Relaxed structures: CoAgCu2

In CoAgCu2, every Co atom was replaced by Ni, Rh, Ir or Pt. Each began in the structure of CoAgCu2, and the atoms and the lattice relaxed within its symmetry.

PtAgCu2 (Pmm2), relaxed in PBEsol (VASP):
{"group": "Pmm2", "cell": {"a": 2.767, "b": 4.252, "c": 4.713}, "sites": [["Ag", "1a", 0, 0, 0.8349], ["Cu", "1b", 0, 0.5, 0.4827], ["Cu", "1d", 0.5, 0.5, 0.0122], ["Pt", "1c", 0.5, 0, 0.3369]]}

IrAgCu2 (Pmm2), held on the lattice of CoAgCu2, relaxed in PBEsol (VASP):
{"group": "Pmm2", "cell": {"a": 2.562, "b": 4.238, "c": 4.633}, "sites": [["Ag", "1a", 0, 0, 0.8297], ["Cu", "1b", 0, 0.5, 0.4917], ["Cu", "1d", 0.5, 0.5, 0.0137], ["Ir", "1c", 0.5, 0, 0.3316]]}
